Relaxed structures: PdAu3Zn4

In PdAu3Zn4, every Au atom was replaced by Ag, In or Pt. Each began in the structure of PdAu3Zn4, and the atoms and the lattice relaxed within its symmetry.

PdAu3Zn4 (P4/mmm), relaxed in r2SCAN (our DFT code):
{"group": "P4/mmm", "cell": {"a": 3.105, "c": 12.622}, "sites": [["Au", "1b", 0, 0, 0.5], ["Au", "2g", 0, 0, 0.2424], ["Pd", "1a", 0, 0, 0], ["Zn", "2h", 0.5, 0.5, 0.1148], ["Zn", "2h", 0.5, 0.5, 0.3709]]}

PdAu3Zn4 (P4/mmm), relaxed in PBEsol (our DFT code):
{"group": "P4/mmm", "cell": {"a": 3.086, "c": 12.536}, "sites": [["Au", "1b", 0, 0, 0.5], ["Au", "2g", 0, 0, 0.2426], ["Pd", "1a", 0, 0, 0], ["Zn", "2h", 0.5, 0.5, 0.1153], ["Zn", "2h", 0.5, 0.5, 0.371]]}

PdAu3Zn4 (P4/mmm), relaxed in N12 (VASP):
{"group": "P4/mmm", "cell": {"a": 3.102, "c": 12.642}, "sites": [["Au", "1b", 0, 0, 0.5], ["Au", "2g", 0, 0, 0.2426], ["Pd", "1a", 0, 0, 0], ["Zn", "2h", 0.5, 0.5, 0.1147], ["Zn", "2h", 0.5, 0.5, 0.3709]]}

PdAu3Zn4 (P4/mmm), relaxed in LDA (VASP):
{"group": "P4/mmm", "cell": {"a": 3.06, "c": 12.428}, "sites": [["Au", "1b", 0, 0, 0.5], ["Au", "2g", 0, 0, 0.2426], ["Pd", "1a", 0, 0, 0], ["Zn", "2h", 0.5, 0.5, 0.1152], ["Zn", "2h", 0.5, 0.5, 0.371]]}

PdAu3Zn4 (P4/mmm), relaxed in r2SCAN+D3(BJ)-ATM+SOC (our DFT code):
{"group": "P4/mmm", "cell": {"a": 3.1, "c": 12.49}, "sites": [["Au", "1b", 0, 0, 0.5], ["Au", "2g", 0, 0, 0.2428], ["Pd", "1a", 0, 0, 0], ["Zn", "2h", 0.5, 0.5, 0.1155], ["Zn", "2h", 0.5, 0.5, 0.371]]}

PdAu3Zn4 (P4/mmm), relaxed in HSE06 (our DFT code):
{"group": "P4/mmm", "cell": {"a": 3.138, "c": 12.573}, "sites": [["Au", "1b", 0, 0, 0.5], ["Au", "2g", 0, 0, 0.243], ["Pd", "1a", 0, 0, 0], ["Zn", "2h", 0.5, 0.5, 0.1143], ["Zn", "2h", 0.5, 0.5, 0.3723]]}

PdAu3Zn4 (P4/mmm), relaxed in HISS (our DFT code):
{"group": "P4/mmm", "cell": {"a": 3.134, "c": 12.493}, "sites": [["Au", "1b", 0, 0, 0.5], ["Au", "2g", 0, 0, 0.2432], ["Pd", "1a", 0, 0, 0], ["Zn", "2h", 0.5, 0.5, 0.1145], ["Zn", "2h", 0.5, 0.5, 0.3724]]}

PdAu3Zn4 (P4/mmm), relaxed in WC (SIESTA):
{"group": "P4/mmm", "cell": {"a": 3.061, "c": 12.569}, "sites": [["Au", "1b", 0, 0, 0.5], ["Au", "2g", 0, 0, 0.2442], ["Pd", "1a", 0, 0, 0], ["Zn", "2h", 0.5, 0.5, 0.1158], ["Zn", "2h", 0.5, 0.5, 0.372]]}

PdAg3Zn4 (P4/mmm), relaxed in PBEsol (our DFT code):
{"group": "P4/mmm", "cell": {"a": 3.081, "c": 12.479}, "sites": [["Ag", "1b", 0, 0, 0.5], ["Ag", "2g", 0, 0, 0.2439], ["Pd", "1a", 0, 0, 0], ["Zn", "2h", 0.5, 0.5, 0.1152], ["Zn", "2h", 0.5, 0.5, 0.3718]]}

PdAg3Zn4 (P4/mmm), relaxed in N12 (VASP):
{"group": "P4/mmm", "cell": {"a": 3.102, "c": 12.628}, "sites": [["Ag", "1b", 0, 0, 0.5], ["Ag", "2g", 0, 0, 0.2431], ["Pd", "1a", 0, 0, 0], ["Zn", "2h", 0.5, 0.5, 0.1139], ["Zn", "2h", 0.5, 0.5, 0.3714]]}

PdAg3Zn4 (P4/mmm), relaxed in LDA (VASP):
{"group": "P4/mmm", "cell": {"a": 3.049, "c": 12.325}, "sites": [["Ag", "1b", 0, 0, 0.5], ["Ag", "2g", 0, 0, 0.2445], ["Pd", "1a", 0, 0, 0], ["Zn", "2h", 0.5, 0.5, 0.1162], ["Zn", "2h", 0.5, 0.5, 0.3722]]}

PdAg3Zn4 (P4/mmm), relaxed in r2SCAN+D3(BJ)-ATM+SOC (our DFT code):
{"group": "P4/mmm", "cell": {"a": 3.139, "c": 12.122}, "sites": [["Ag", "1b", 0, 0, 0.5], ["Ag", "2g", 0, 0, 0.2447], ["Pd", "1a", 0, 0, 0], ["Zn", "2h", 0.5, 0.5, 0.1154], ["Zn", "2h", 0.5, 0.5, 0.3727]]}

PdAg3Zn4 (P4/mmm), relaxed in HSE06 (our DFT code):
{"group": "P4/mmm", "cell": {"a": 3.156, "c": 12.501}, "sites": [["Ag", "1b", 0, 0, 0.5], ["Ag", "2g", 0, 0, 0.2437], ["Pd", "1a", 0, 0, 0], ["Zn", "2h", 0.5, 0.5, 0.1125], ["Zn", "2h", 0.5, 0.5, 0.3728]]}

PdAg3Zn4 (P4/mmm), relaxed in HISS (our DFT code):
{"group": "P4/mmm", "cell": {"a": 3.148, "c": 12.472}, "sites": [["Ag", "1b", 0, 0, 0.5], ["Ag", "2g", 0, 0, 0.2439], ["Pd", "1a", 0, 0, 0], ["Zn", "2h", 0.5, 0.5, 0.1125], ["Zn", "2h", 0.5, 0.5, 0.373]]}

PdIn3Zn4 (P4/mmm), unstable to distortion according to a learned potential, relaxed in PBEsol (our DFT code):
{"group": "P4/mmm", "cell": {"a": 3.165, "c": 14.555}, "sites": [["In", "1b", 0, 0, 0.5], ["In", "2g", 0, 0, 0.2247], ["Pd", "1a", 0, 0, 0], ["Zn", "2h", 0.5, 0.5, 0.0922], ["Zn", "2h", 0.5, 0.5, 0.3595]]}

PdIn3Zn4 (P4/mmm), unstable to distortion according to a learned potential, relaxed in N12 (VASP):
{"group": "P4/mmm", "cell": {"a": 3.179, "c": 14.646}, "sites": [["In", "1b", 0, 0, 0.5], ["In", "2g", 0, 0, 0.2254], ["Pd", "1a", 0, 0, 0], ["Zn", "2h", 0.5, 0.5, 0.0928], ["Zn", "2h", 0.5, 0.5, 0.3603]]}

PdIn3Zn4 (P4/mmm), unstable to distortion according to a learned potential, relaxed in LDA (VASP):
{"group": "P4/mmm", "cell": {"a": 3.129, "c": 14.373}, "sites": [["In", "1b", 0, 0, 0.5], ["In", "2g", 0, 0, 0.2255], ["Pd", "1a", 0, 0, 0], ["Zn", "2h", 0.5, 0.5, 0.093], ["Zn", "2h", 0.5, 0.5, 0.3601]]}

PdIn3Zn4 (P4/mmm), unstable to distortion according to a learned potential, relaxed in r2SCAN+D3(BJ)-ATM+SOC (our DFT code):
{"group": "P4/mmm", "cell": {"a": 3.158, "c": 14.612}, "sites": [["In", "1b", 0, 0, 0.5], ["In", "2g", 0, 0, 0.2255], ["Pd", "1a", 0, 0, 0], ["Zn", "2h", 0.5, 0.5, 0.0926], ["Zn", "2h", 0.5, 0.5, 0.3601]]}

PdIn3Zn4 (P4/mmm), unstable to distortion according to a learned potential, relaxed in HSE06 (our DFT code):
{"group": "P4/mmm", "cell": {"a": 3.159, "c": 15.336}, "sites": [["In", "1b", 0, 0, 0.5], ["In", "2g", 0, 0, 0.2236], ["Pd", "1a", 0, 0, 0], ["Zn", "2h", 0.5, 0.5, 0.0908], ["Zn", "2h", 0.5, 0.5, 0.3599]]}

PdIn3Zn4 (P4/mmm), unstable to distortion according to a learned potential, relaxed in HISS (our DFT code):
{"group": "P4/mmm", "cell": {"a": 3.138, "c": 15.268}, "sites": [["In", "1b", 0, 0, 0.5], ["In", "2g", 0, 0, 0.224], ["Pd", "1a", 0, 0, 0], ["Zn", "2h", 0.5, 0.5, 0.0915], ["Zn", "2h", 0.5, 0.5, 0.3598]]}

PdIn3Zn4 (P4/mmm), unstable to distortion according to a learned potential, relaxed in WC (SIESTA):
{"group": "P4/mmm", "cell": {"a": 3.163, "c": 14.479}, "sites": [["In", "1b", 0, 0, 0.5], ["In", "2g", 0, 0, 0.2252], ["Pd", "1a", 0, 0, 0], ["Zn", "2h", 0.5, 0.5, 0.0922], ["Zn", "2h", 0.5, 0.5, 0.3603]]}

PdPt3Zn4 (P4/mmm), relaxed in PBEsol (our DFT code):
{"group": "P4/mmm", "cell": {"a": 2.85, "c": 13.678}, "sites": [["Pd", "1a", 0, 0, 0], ["Pt", "1b", 0, 0, 0.5], ["Pt", "2g", 0, 0, 0.248], ["Zn", "2h", 0.5, 0.5, 0.1234], ["Zn", "2h", 0.5, 0.5, 0.3742]]}

PdPt3Zn4 (P4/mmm), relaxed in N12 (VASP):
{"group": "P4/mmm", "cell": {"a": 2.876, "c": 13.599}, "sites": [["Pd", "1a", 0, 0, 0], ["Pt", "1b", 0, 0, 0.5], ["Pt", "2g", 0, 0, 0.2483], ["Zn", "2h", 0.5, 0.5, 0.1238], ["Zn", "2h", 0.5, 0.5, 0.3744]]}

PdPt3Zn4 (P4/mmm), relaxed in LDA (VASP):
{"group": "P4/mmm", "cell": {"a": 2.832, "c": 13.577}, "sites": [["Pd", "1a", 0, 0, 0], ["Pt", "1b", 0, 0, 0.5], ["Pt", "2g", 0, 0, 0.2477], ["Zn", "2h", 0.5, 0.5, 0.1229], ["Zn", "2h", 0.5, 0.5, 0.3741]]}

PdPt3Zn4 (P4/mmm), relaxed in r2SCAN+D3(BJ)-ATM+SOC (our DFT code):
{"group": "P4/mmm", "cell": {"a": 2.856, "c": 13.701}, "sites": [["Pd", "1a", 0, 0, 0], ["Pt", "1b", 0, 0, 0.5], ["Pt", "2g", 0, 0, 0.2479], ["Zn", "2h", 0.5, 0.5, 0.1235], ["Zn", "2h", 0.5, 0.5, 0.3742]]}

PdPt3Zn4 (P4/mmm), relaxed in HSE06 (our DFT code):
{"group": "P4/mmm", "cell": {"a": 2.883, "c": 13.706}, "sites": [["Pd", "1a", 0, 0, 0], ["Pt", "1b", 0, 0, 0.5], ["Pt", "2g", 0, 0, 0.2483], ["Zn", "2h", 0.5, 0.5, 0.1241], ["Zn", "2h", 0.5, 0.5, 0.3747]]}

PdPt3Zn4 (P4/mmm), relaxed in HISS (our DFT code):
{"group": "P4/mmm", "cell": {"a": 2.877, "c": 13.627}, "sites": [["Pd", "1a", 0, 0, 0], ["Pt", "1b", 0, 0, 0.5], ["Pt", "2g", 0, 0, 0.2484], ["Zn", "2h", 0.5, 0.5, 0.1244], ["Zn", "2h", 0.5, 0.5, 0.3748]]}

PdPt3Zn4 (P4/mmm), relaxed in WC (SIESTA):
{"group": "P4/mmm", "cell": {"a": 2.843, "c": 13.778}, "sites": [["Pd", "1a", 0, 0, 0], ["Pt", "1b", 0, 0, 0.5], ["Pt", "2g", 0, 0, 0.2482], ["Zn", "2h", 0.5, 0.5, 0.1234], ["Zn", "2h", 0.5, 0.5, 0.3742]]}

PdPt3Zn4 (P4/mmm), held on the lattice of PdAu3Zn4, relaxed in r2SCAN (our DFT code):
{"group": "P4/mmm", "cell": {"a": 3.104, "c": 12.623}, "sites": [["Pd", "1a", 0, 0, 0], ["Pt", "1b", 0, 0, 0.5], ["Pt", "2g", 0, 0, 0.2488], ["Zn", "2h", 0.5, 0.5, 0.1246], ["Zn", "2h", 0.5, 0.5, 0.3746]]}

PdPt3Zn4 (P4/mmm), held on the lattice of PdAu3Zn4, relaxed in PBEsol (our DFT code):
{"group": "P4/mmm", "cell": {"a": 3.086, "c": 12.536}, "sites": [["Pd", "1a", 0, 0, 0], ["Pt", "1b", 0, 0, 0.5], ["Pt", "2g", 0, 0, 0.2488], ["Zn", "2h", 0.5, 0.5, 0.124], ["Zn", "2h", 0.5, 0.5, 0.3745]]}

PdPt3Zn4 (P4/mmm), held on the lattice of PdAu3Zn4, relaxed in N12 (VASP):
{"group": "P4/mmm", "cell": {"a": 3.102, "c": 12.644}, "sites": [["Pd", "1a", 0, 0, 0], ["Pt", "1b", 0, 0, 0.5], ["Pt", "2g", 0, 0, 0.2494], ["Zn", "2h", 0.5, 0.5, 0.1249], ["Zn", "2h", 0.5, 0.5, 0.3749]]}

PdPt3Zn4 (P4/mmm), held on the lattice of PdAu3Zn4, relaxed in LDA (VASP):
{"group": "P4/mmm", "cell": {"a": 3.06, "c": 12.427}, "sites": [["Pd", "1a", 0, 0, 0], ["Pt", "1b", 0, 0, 0.5], ["Pt", "2g", 0, 0, 0.2483], ["Zn", "2h", 0.5, 0.5, 0.1232], ["Zn", "2h", 0.5, 0.5, 0.3743]]}

PdPt3Zn4 (P4/mmm), held on the lattice of PdAu3Zn4, relaxed in r2SCAN+D3(BJ)-ATM+SOC (our DFT code):
{"group": "P4/mmm", "cell": {"a": 3.099, "c": 12.499}, "sites": [["Pd", "1a", 0, 0, 0], ["Pt", "1b", 0, 0, 0.5], ["Pt", "2g", 0, 0, 0.249], ["Zn", "2h", 0.5, 0.5, 0.1245], ["Zn", "2h", 0.5, 0.5, 0.3746]]}

PdPt3Zn4 (P4/mmm), held on the lattice of PdAu3Zn4, relaxed in HSE06 (our DFT code):
{"group": "P4/mmm", "cell": {"a": 3.139, "c": 12.569}, "sites": [["Pd", "1a", 0, 0, 0], ["Pt", "1b", 0, 0, 0.5], ["Pt", "2g", 0, 0, 0.2497], ["Zn", "2h", 0.5, 0.5, 0.1256], ["Zn", "2h", 0.5, 0.5, 0.3752]]}

PdPt3Zn4 (P4/mmm), held on the lattice of PdAu3Zn4, relaxed in HISS (our DFT code):
{"group": "P4/mmm", "cell": {"a": 3.134, "c": 12.493}, "sites": [["Pd", "1a", 0, 0, 0], ["Pt", "1b", 0, 0, 0.5], ["Pt", "2g", 0, 0, 0.2499], ["Zn", "2h", 0.5, 0.5, 0.1259], ["Zn", "2h", 0.5, 0.5, 0.3753]]}

PdPt3Zn4 (P4/mmm), held on the lattice of PdAu3Zn4, relaxed in WC (SIESTA):
{"group": "P4/mmm", "cell": {"a": 3.061, "c": 12.566}, "sites": [["Pd", "1a", 0, 0, 0], ["Pt", "1b", 0, 0, 0.5], ["Pt", "2g", 0, 0, 0.2487], ["Zn", "2h", 0.5, 0.5, 0.1236], ["Zn", "2h", 0.5, 0.5, 0.3745]]}
